Relaxed structures: In5GaP2Sb4

One point defect at a time was put into In5GaP2Sb4: Ga-on-P antisite (next to 2 Ga and 2 In); In vacancy (site 5 of 5); Ga interstitial. The perfect cell has 24 atoms. Its lattice was held, and the atoms relaxed.

In5GaP2Sb4 (Pmm2), relaxed in r2SCAN (our DFT code):
{"group": "Pmm2", "cell": {"a": 4.42, "b": 4.437, "c": 18.839}, "sites": [["Ga", "1d", 0.5, 0.5, 0.8233], ["In", "1a", 0, 0, 0.3224], ["In", "1a", 0, 0, 0.685], ["In", "1a", 0, 0, 0.9929], ["In", "1d", 0.5, 0.5, 0.1742], ["In", "1d", 0.5, 0.5, 0.5037], ["P", "1b", 0, 0.5, 0.7591], ["P", "1c", 0.5, 0, 0.248], ["Sb", "1b", 0, 0.5, 0.0831], ["Sb", "1b", 0, 0.5, 0.4128], ["Sb", "1c", 0.5, 0, 0.5939], ["Sb", "1c", 0.5, 0, 0.9017]]}

In5GaP2Sb4 (Pmm2), relaxed in PBEsol (our DFT code):
{"group": "Pmm2", "cell": {"a": 4.393, "b": 4.421, "c": 18.744}, "sites": [["Ga", "1d", 0.5, 0.5, 0.823], ["In", "1a", 0, 0, 0.3223], ["In", "1a", 0, 0, 0.6853], ["In", "1a", 0, 0, 0.993], ["In", "1d", 0.5, 0.5, 0.1745], ["In", "1d", 0.5, 0.5, 0.5038], ["P", "1b", 0, 0.5, 0.7591], ["P", "1c", 0.5, 0, 0.2479], ["Sb", "1b", 0, 0.5, 0.083], ["Sb", "1b", 0, 0.5, 0.4127], ["Sb", "1c", 0.5, 0, 0.5939], ["Sb", "1c", 0.5, 0, 0.9015]]}

In5GaP2Sb4 (Pmm2), relaxed in r2SCAN+D3(BJ) (our DFT code):
{"group": "Pmm2", "cell": {"a": 4.399, "b": 4.413, "c": 18.729}, "sites": [["Ga", "1d", 0.5, 0.5, 0.8232], ["In", "1a", 0, 0, 0.3223], ["In", "1a", 0, 0, 0.6851], ["In", "1a", 0, 0, 0.9928], ["In", "1d", 0.5, 0.5, 0.1741], ["In", "1d", 0.5, 0.5, 0.5037], ["P", "1b", 0, 0.5, 0.7593], ["P", "1c", 0.5, 0, 0.248], ["Sb", "1b", 0, 0.5, 0.083], ["Sb", "1b", 0, 0.5, 0.4128], ["Sb", "1c", 0.5, 0, 0.5941], ["Sb", "1c", 0.5, 0, 0.9016]]}

In5GaP2Sb4 (Pmm2), relaxed in LDA (CP2K):
{"group": "Pmm2", "cell": {"a": 4.362, "b": 4.387, "c": 18.584}, "sites": [["Ga", "1d", 0.5, 0.5, 0.8232], ["In", "1a", 0, 0, 0.3226], ["In", "1a", 0, 0, 0.6849], ["In", "1a", 0, 0, 0.993], ["In", "1d", 0.5, 0.5, 0.1742], ["In", "1d", 0.5, 0.5, 0.5038], ["P", "1b", 0, 0.5, 0.7591], ["P", "1c", 0.5, 0, 0.2479], ["Sb", "1b", 0, 0.5, 0.083], ["Sb", "1b", 0, 0.5, 0.4128], ["Sb", "1c", 0.5, 0, 0.5938], ["Sb", "1c", 0.5, 0, 0.9017]]}

A neutral Ga-on-P antisite (next to 2 Ga and 2 In) in In5GaP2Sb4 (Pmm2), 24-atom cell, relaxed in r2SCAN (our DFT code):
24
Lattice="-4.42 4.4368 0 -4.42 -4.4368 0 4.42 0 18.8395" pbc="T T T"
Sb -4.42 -2.218 1.549
Sb -4.42 2.218 1.606
In -2.228 -2.218 3.289
In -2.192 2.218 3.289
P -6.63 0 4.67
P -2.21 0 4.67
In -4.42 0.018 6.057
In 0 -0.018 6.057
Sb -4.42 -2.218 7.726
Sb -4.42 2.218 7.794
In -2.238 -2.218 9.465
In -2.182 2.218 9.465
Sb -2.21 0 11.191
Sb 2.21 0 11.191
In 0 -0.081 12.92
In -4.42 0.081 12.92
P 0 -2.218 14.347
Ga 0 2.218 14.349
Ga -2.148 -2.218 15.465
Ga -2.272 2.218 15.465
Sb -2.21 0 16.994
Sb 2.21 0 16.994
In -4.42 -0.025 18.721
In 0 0.025 18.721

A neutral Ga-on-P antisite (next to 2 Ga and 2 In) in In5GaP2Sb4 (Pmm2), 24-atom cell, relaxed in PBEsol (our DFT code):
24
Lattice="-4.3933 4.4207 0 -4.3933 -4.4207 0 4.3933 0 18.7436" pbc="T T T"
Sb -4.393 -2.21 1.534
Sb -4.393 2.21 1.599
In -2.217 -2.21 3.275
In -2.176 2.21 3.275
P -6.59 0 4.645
P -2.197 0 4.645
In -4.393 0.022 6.024
In 0 -0.022 6.024
Sb -4.393 -2.21 7.682
Sb -4.393 2.21 7.759
In -2.228 -2.21 9.42
In -2.165 2.21 9.42
Sb -2.197 0 11.139
Sb 2.197 0 11.139
In 0 -0.082 12.861
In -4.393 0.082 12.861
P 0 -2.21 14.274
Ga 0 2.21 14.273
Ga -2.136 -2.21 15.381
Ga -2.257 2.21 15.381
Sb -2.197 0 16.902
Sb 2.197 0 16.902
In 0 0.028 18.625
In 0 4.392 18.625

A neutral Ga-on-P antisite (next to 2 Ga and 2 In) in In5GaP2Sb4 (Pmm2), 24-atom cell, relaxed in r2SCAN+D3(BJ) (our DFT code):
24
Lattice="-4.3994 4.4129 0 -4.3994 -4.4129 0 4.3994 0 18.7291" pbc="T T T"
Sb -4.399 -2.206 1.536
Sb -4.399 2.206 1.598
In -2.219 -2.206 3.27
In -2.18 2.206 3.27
P -6.599 0 4.642
P -2.2 0 4.642
In -4.399 0.02 6.019
In 0 -0.02 6.019
Sb -4.399 -2.206 7.68
Sb -4.399 2.206 7.751
In -2.229 -2.206 9.411
In -2.17 2.206 9.411
Sb -2.2 0 11.129
Sb 2.2 0 11.129
In 0 -0.077 12.849
In -4.399 0.077 12.849
P 0 -2.206 14.265
Ga 0 2.206 14.267
Ga -2.14 -2.206 15.371
Ga -2.26 2.206 15.371
Sb -2.2 0 16.89
Sb 2.2 0 16.89
In -4.399 -0.027 18.608
In 0 0.027 18.608

A neutral Ga-on-P antisite (next to 2 Ga and 2 In) in In5GaP2Sb4 (Pmm2), 24-atom cell, relaxed in LDA (CP2K):
24
Lattice="-4.3616 4.3868 0 -4.3616 -4.3868 0 4.3616 0 18.5838" pbc="T T T"
Sb -4.362 -2.193 1.52
Sb -4.362 2.193 1.582
In -2.2 -2.193 3.242
In -2.161 2.193 3.242
P -6.542 0 4.605
P -2.181 0 4.605
In -4.362 0.02 5.979
In 0 -0.02 5.979
Sb -4.362 -2.193 7.622
Sb -4.362 2.193 7.694
In -2.211 -2.193 9.341
In -2.151 2.193 9.341
Sb -2.181 0 11.044
Sb 2.181 0 11.044
In 0 -0.073 12.748
In -4.362 0.073 12.748
Ga 0 2.193 14.15
P 0 -2.193 14.151
Ga -2.127 -2.193 15.253
Ga -2.235 2.193 15.253
Sb -2.181 0 16.759
Sb 2.181 0 16.759
In -4.362 -0.027 18.465
In 0 0.027 18.465

A neutral In vacancy (site 5 of 5) in In5GaP2Sb4 (Pmm2), 24-atom cell, relaxed in r2SCAN (our DFT code):
23
Lattice="-4.42 4.4368 0 -4.42 -4.4368 0 4.42 0 18.8395" pbc="T T T"
Sb -4.42 -2.222 1.502
Sb -4.42 2.222 1.502
In -2.21 -2.218 3.254
In -2.21 2.218 3.254
P -6.662 0 4.684
P -2.178 0 4.684
In -4.42 0 6.029
In 0 0 6.213
Sb -4.42 -2.12 7.891
Sb -4.42 2.12 7.891
In -2.21 -2.218 9.663
In -2.21 2.218 9.663
Sb -1.514 0 11.439
Sb 1.514 0 11.439
In -4.42 0 13.317
P 0 -2.083 14.051
P 0 2.083 14.051
Ga -2.21 -2.218 15.291
Ga -2.21 2.218 15.291
Sb -2.192 0 16.846
Sb 2.192 0 16.846
In -4.42 0 18.582
In 0 0 18.611

A neutral In vacancy (site 5 of 5) in In5GaP2Sb4 (Pmm2), 24-atom cell, relaxed in PBEsol (our DFT code):
23
Lattice="-4.3933 4.4207 0 -4.3933 -4.4207 0 4.3933 0 18.7436" pbc="T T T"
Sb -4.393 -2.212 1.473
Sb -4.393 2.212 1.473
In -2.197 -2.21 3.252
In -2.197 2.21 3.252
P -6.621 0 4.679
P -2.166 0 4.679
In -4.393 0 6.046
In 0 0 6.221
Sb -4.393 -2.119 7.91
Sb -4.393 2.119 7.91
In -2.197 -2.21 9.701
In -2.197 2.21 9.701
Sb -1.528 0 11.494
Sb 1.528 0 11.494
In -4.393 0 13.12
P 0 -2.059 13.907
P 0 2.059 13.907
Ga -2.197 -2.21 15.134
Ga -2.197 2.21 15.134
Sb -2.183 0 16.697
Sb 2.183 0 16.697
In -4.393 0 18.458
In 0 0 18.478

A neutral In vacancy (site 5 of 5) in In5GaP2Sb4 (Pmm2), 24-atom cell, relaxed in r2SCAN+D3(BJ) (our DFT code):
23
Lattice="-4.3994 4.4129 0 -4.3994 -4.4129 0 4.3994 0 18.7291" pbc="T T T"
Sb -4.399 -2.209 1.487
Sb -4.399 2.209 1.487
In -2.2 -2.206 3.239
In -2.2 2.206 3.239
P -6.632 0 4.666
P -2.167 0 4.666
In -4.399 0 6.008
In 0 0 6.193
Sb -4.399 -2.109 7.869
Sb -4.399 2.109 7.869
In -2.2 -2.206 9.64
In -2.2 2.206 9.64
Sb -1.521 0 11.416
Sb 1.521 0 11.416
In -4.399 0 13.17
P 0 -2.069 13.946
P 0 2.069 13.946
Ga -2.2 -2.206 15.173
Ga -2.2 2.206 15.173
Sb -2.184 0 16.724
Sb 2.184 0 16.724
In -4.399 0 18.461
In 0 0 18.485

A neutral In vacancy (site 5 of 5) in In5GaP2Sb4 (Pmm2), 24-atom cell, relaxed in LDA (CP2K):
23
Lattice="-4.3616 4.3868 0 -4.3616 -4.3868 0 4.3616 0 18.5838" pbc="T T T"
Sb -4.362 -2.192 1.461
Sb -4.362 2.192 1.461
In -2.181 -2.193 3.223
In -2.181 2.193 3.223
P -6.57 0 4.643
P -2.153 0 4.643
In -4.362 0 6.015
In 0 0 6.167
Sb -4.362 -2.115 7.846
Sb -4.362 2.115 7.846
In -2.181 -2.193 9.622
In -2.181 2.193 9.622
Sb -1.573 0 11.405
Sb 1.573 0 11.405
In -4.362 0 12.902
P 0 -2.055 13.803
P 0 2.055 13.803
Ga -2.181 -2.193 15.01
Ga -2.181 2.193 15.01
Sb -2.173 0 16.556
Sb 2.173 0 16.556
In -4.362 0 18.308
In 0 0 18.316

A neutral Ga interstitial in In5GaP2Sb4 (Pmm2), 24-atom cell, relaxed in r2SCAN (our DFT code):
25
Lattice="-4.42 4.4368 0 -4.42 -4.4368 0 4.42 0 18.8395" pbc="T T T"
Sb -4.42 -2.218 1.525
Sb -4.42 2.218 1.525
In -2.21 -2.283 3.208
In -2.21 2.283 3.208
P -2.21 0 4.491
P -6.63 0 4.694
In -4.295 0 5.946
In -0.125 0 5.946
Sb -4.42 -2.218 7.772
Ga -6.63 0 7.756
Sb -4.42 2.218 7.772
In -2.21 -2.119 9.603
In -2.21 2.119 9.603
Sb 2.21 0 11.217
Sb -2.21 0 11.37
In -4.474 0 13.019
In 0.054 0 13.019
P 0 -2.218 14.363
P 0 2.218 14.363
Ga -2.21 -2.196 15.509
Ga -2.21 2.196 15.509
Sb 2.21 0 16.946
Sb -2.21 0 17.006
In -4.448 0 18.668
In 0.028 0 18.668

A neutral Ga interstitial in In5GaP2Sb4 (Pmm2), 24-atom cell, relaxed in PBEsol (our DFT code):
25
Lattice="-4.3933 4.4207 0 -4.3933 -4.4207 0 4.3933 0 18.7436" pbc="T T T"
Sb -4.393 -2.21 1.517
Sb -4.393 2.21 1.517
In -2.197 -2.289 3.199
In -2.197 2.289 3.199
P -2.197 0 4.447
P -6.59 0 4.689
In -4.259 0 5.915
In -0.134 0 5.915
Sb -4.393 -2.21 7.731
Ga -6.59 0 7.728
Sb -4.393 2.21 7.731
In -2.197 -2.089 9.554
In -2.197 2.089 9.554
Sb 2.197 0 11.129
Sb -2.197 0 11.34
In -4.469 0 12.955
In 0.075 0 12.955
P 0 -2.21 14.29
P 0 2.21 14.29
Ga -2.197 -2.177 15.424
Ga -2.197 2.177 15.424
Sb 2.197 0 16.838
Sb -2.197 0 16.929
In 0.041 0 18.574
In 4.353 0 18.574

A neutral Ga interstitial in In5GaP2Sb4 (Pmm2), 24-atom cell, relaxed in r2SCAN+D3(BJ) (our DFT code):
25
Lattice="-4.3994 4.4129 0 -4.3994 -4.4129 0 4.3994 0 18.7291" pbc="T T T"
Sb -4.399 -2.206 1.516
Sb -4.399 2.206 1.516
In -2.2 -2.277 3.191
In -2.2 2.277 3.191
P -2.2 0 4.457
P -6.599 0 4.674
In -4.27 0 5.909
In -0.13 0 5.909
Sb -4.399 -2.206 7.727
Ga -6.599 0 7.711
Sb -4.399 2.206 7.727
In -2.2 -2.1 9.549
In -2.2 2.1 9.549
Sb 2.2 0 11.146
Sb -2.2 0 11.317
In -4.461 0 12.948
In 0.061 0 12.948
P 0 -2.206 14.283
P 0 2.206 14.283
Ga -2.2 -2.18 15.412
Ga -2.2 2.18 15.412
Sb 2.2 0 16.836
Sb -2.2 0 16.906
In -4.432 0 18.555
In 0.032 0 18.555

A neutral Ga interstitial in In5GaP2Sb4 (Pmm2), 24-atom cell, relaxed in LDA (CP2K):
25
Lattice="-4.3616 4.3868 0 -4.3616 -4.3868 0 4.3616 0 18.5838" pbc="T T T"
Sb -4.362 -2.193 1.502
Sb -4.362 2.193 1.502
In -2.181 -2.264 3.165
In -2.181 2.264 3.165
P -2.181 0 4.416
P -6.542 0 4.635
In -4.236 0 5.871
In -0.126 0 5.871
Sb -4.362 -2.193 7.667
Ga -6.542 0 7.656
Sb -4.362 2.193 7.667
In -2.181 -2.089 9.472
In -2.181 2.089 9.472
Sb 2.181 0 11.053
Sb -2.181 0 11.225
In -4.423 0 12.839
In 0.061 0 12.839
P 0 -2.193 14.171
P 0 2.193 14.171
Ga -2.181 -2.167 15.299
Ga -2.181 2.167 15.299
Sb 2.181 0 16.707
Sb -2.181 0 16.78
In -4.395 0 18.416
In 0.033 0 18.416
